Relaxed structures: MgCd3Zn2Se6

Biaxial strain was applied to MgCd3Zn2Se6 in the (001) plane. Positive strain is tensile. Indices refer to the conventional cell of the ordered crystal (Cm). The atoms and the rest of the lattice relaxed, so that the only stress is the imposed one.

MgCd3Zn2Se6 (Cm), relaxed in PBEsol (VASP):
{"group": "Cm", "cell": {"a": 15.503, "b": 4.171, "c": 9.974, "beta": 105.61}, "sites": [["Cd", "2a", 0.0529, 0, 0.6107], ["Cd", "2a", 0.2232, 0.5, 0.9457], ["Cd", "2a", 0.3857, 0, 0.2829], ["Mg", "2a", 0.0026, 0, 0.9981], ["Se", "2a", 0.0473, 0.5, 0.4516], ["Se", "2a", 0.0998, 0.5, 0.0818], ["Se", "2a", 0.2131, 0, 0.7845], ["Se", "2a", 0.2571, 0, 0.4092], ["Se", "2a", 0.3796, 0.5, 0.1243], ["Se", "2a", 0.4209, 0.5, 0.7312], ["Zn", "2a", 0.1683, 0.5, 0.3366], ["Zn", "2a", 0.3308, 0, 0.6621]]}

MgCd3Zn2Se6 (Cm), -0.5% biaxial strain in the (001) plane, relaxed in r2SCAN (VASP):
{"group": "Cm", "cell": {"a": 15.532, "b": 4.174, "c": 10.08, "beta": 105.68}, "sites": [["Cd", "2a", 0.0528, 0, 0.6104], ["Cd", "2a", 0.223, 0.5, 0.9456], ["Cd", "2a", 0.3854, 0, 0.2823], ["Mg", "2a", 0.0024, 0, 0.9987], ["Se", "2a", 0.0473, 0.5, 0.4509], ["Se", "2a", 0.0993, 0.5, 0.0816], ["Se", "2a", 0.2133, 0, 0.784], ["Se", "2a", 0.2574, 0, 0.4101], ["Se", "2a", 0.38, 0.5, 0.1233], ["Se", "2a", 0.4219, 0.5, 0.7337], ["Zn", "2a", 0.1678, 0.5, 0.3358], ["Zn", "2a", 0.3309, 0, 0.6624]]}

MgCd3Zn2Se6 (Cm), -0.5% biaxial strain in the (001) plane, relaxed in PBEsol (VASP):
{"group": "Cm", "cell": {"a": 15.425, "b": 4.15, "c": 10.025, "beta": 105.51}, "sites": [["Cd", "2a", 0.0525, 0, 0.6099], ["Cd", "2a", 0.2229, 0.5, 0.9453], ["Cd", "2a", 0.3854, 0, 0.2821], ["Mg", "2a", 0.0028, 0, 0.998], ["Se", "2a", 0.0469, 0.5, 0.4509], ["Se", "2a", 0.1004, 0.5, 0.0832], ["Se", "2a", 0.2126, 0, 0.784], ["Se", "2a", 0.2577, 0, 0.4104], ["Se", "2a", 0.3793, 0.5, 0.1235], ["Se", "2a", 0.4213, 0.5, 0.7324], ["Zn", "2a", 0.1686, 0.5, 0.3368], ["Zn", "2a", 0.3308, 0, 0.6623]]}

MgCd3Zn2Se6 (Cm), -1% biaxial strain in the (001) plane, relaxed in r2SCAN (VASP):
{"group": "Cm", "cell": {"a": 15.454, "b": 4.153, "c": 10.132, "beta": 105.58}, "sites": [["Cd", "2a", 0.0521, 0, 0.609], ["Cd", "2a", 0.2221, 0.5, 0.9445], ["Cd", "2a", 0.3849, 0, 0.2808], ["Mg", "2a", 0.0028, 0, 0.9991], ["Se", "2a", 0.0467, 0.5, 0.4497], ["Se", "2a", 0.1, 0.5, 0.0836], ["Se", "2a", 0.2126, 0, 0.783], ["Se", "2a", 0.2585, 0, 0.4118], ["Se", "2a", 0.3793, 0.5, 0.1218], ["Se", "2a", 0.4226, 0.5, 0.7352], ["Zn", "2a", 0.1685, 0.5, 0.3368], ["Zn", "2a", 0.3312, 0, 0.6634]]}

MgCd3Zn2Se6 (Cm), -1% biaxial strain in the (001) plane, relaxed in PBEsol (VASP):
{"group": "Cm", "cell": {"a": 15.348, "b": 4.129, "c": 10.076, "beta": 105.41}, "sites": [["Cd", "2a", 0.0522, 0, 0.6092], ["Cd", "2a", 0.2226, 0.5, 0.9448], ["Cd", "2a", 0.3851, 0, 0.2814], ["Mg", "2a", 0.003, 0, 0.9979], ["Se", "2a", 0.0466, 0.5, 0.4501], ["Se", "2a", 0.101, 0.5, 0.0846], ["Se", "2a", 0.2121, 0, 0.7834], ["Se", "2a", 0.2583, 0, 0.4117], ["Se", "2a", 0.3791, 0.5, 0.1227], ["Se", "2a", 0.4218, 0.5, 0.7336], ["Zn", "2a", 0.1688, 0.5, 0.3369], ["Zn", "2a", 0.3308, 0, 0.6624]]}

MgCd3Zn2Se6 (Cm), -1.5% biaxial strain in the (001) plane, relaxed in r2SCAN (VASP):
{"group": "Cm", "cell": {"a": 15.376, "b": 4.132, "c": 10.184, "beta": 105.5}, "sites": [["Cd", "2a", 0.0516, 0, 0.6081], ["Cd", "2a", 0.2216, 0.5, 0.9438], ["Cd", "2a", 0.3844, 0, 0.2797], ["Mg", "2a", 0.0031, 0, 0.9992], ["Se", "2a", 0.0462, 0.5, 0.4488], ["Se", "2a", 0.1007, 0.5, 0.0852], ["Se", "2a", 0.212, 0, 0.7822], ["Se", "2a", 0.2592, 0, 0.4132], ["Se", "2a", 0.379, 0.5, 0.1207], ["Se", "2a", 0.4232, 0.5, 0.7366], ["Zn", "2a", 0.1689, 0.5, 0.3375], ["Zn", "2a", 0.3314, 0, 0.6637]]}

MgCd3Zn2Se6 (Cm), -1.5% biaxial strain in the (001) plane, relaxed in PBEsol (VASP):
{"group": "Cm", "cell": {"a": 15.27, "b": 4.108, "c": 10.127, "beta": 105.32}, "sites": [["Cd", "2a", 0.0517, 0, 0.6083], ["Cd", "2a", 0.2222, 0.5, 0.9443], ["Cd", "2a", 0.3848, 0, 0.2805], ["Mg", "2a", 0.0033, 0, 0.9978], ["Se", "2a", 0.0462, 0.5, 0.4493], ["Se", "2a", 0.1016, 0.5, 0.0861], ["Se", "2a", 0.2115, 0, 0.7827], ["Se", "2a", 0.259, 0, 0.413], ["Se", "2a", 0.3788, 0.5, 0.1218], ["Se", "2a", 0.4223, 0.5, 0.7348], ["Zn", "2a", 0.1691, 0.5, 0.3372], ["Zn", "2a", 0.3309, 0, 0.6627]]}

MgCd3Zn2Se6 (Cm), -1.5% biaxial strain in the (001) plane, other dimensions held, relaxed in r2SCAN (VASP):
{"group": "Cm", "cell": {"a": 15.376, "b": 4.132, "c": 10.018, "beta": 105.54}, "sites": [["Cd", "2a", 0.0521, 0, 0.6098], ["Cd", "2a", 0.2225, 0.5, 0.9451], ["Cd", "2a", 0.3848, 0, 0.2815], ["Mg", "2a", 0.003, 0, 0.9985], ["Se", "2a", 0.0469, 0.5, 0.45], ["Se", "2a", 0.0996, 0.5, 0.083], ["Se", "2a", 0.2127, 0, 0.7832], ["Se", "2a", 0.2579, 0, 0.4113], ["Se", "2a", 0.3799, 0.5, 0.122], ["Se", "2a", 0.422, 0.5, 0.7349], ["Zn", "2a", 0.1685, 0.5, 0.3364], ["Zn", "2a", 0.3313, 0, 0.6631]]}

MgCd3Zn2Se6 (Cm), -1.5% biaxial strain in the (001) plane, other dimensions held, relaxed in PBEsol (VASP):
{"group": "Cm", "cell": {"a": 15.27, "b": 4.108, "c": 9.963, "beta": 105.39}, "sites": [["Cd", "2a", 0.0518, 0, 0.6098], ["Cd", "2a", 0.2228, 0.5, 0.9454], ["Cd", "2a", 0.3852, 0, 0.2816], ["Mg", "2a", 0.0035, 0, 0.9972], ["Se", "2a", 0.0468, 0.5, 0.4504], ["Se", "2a", 0.1007, 0.5, 0.0843], ["Se", "2a", 0.212, 0, 0.7834], ["Se", "2a", 0.258, 0, 0.4112], ["Se", "2a", 0.3798, 0.5, 0.1225], ["Se", "2a", 0.4211, 0.5, 0.7334], ["Zn", "2a", 0.169, 0.5, 0.3371], ["Zn", "2a", 0.3307, 0, 0.6624]]}
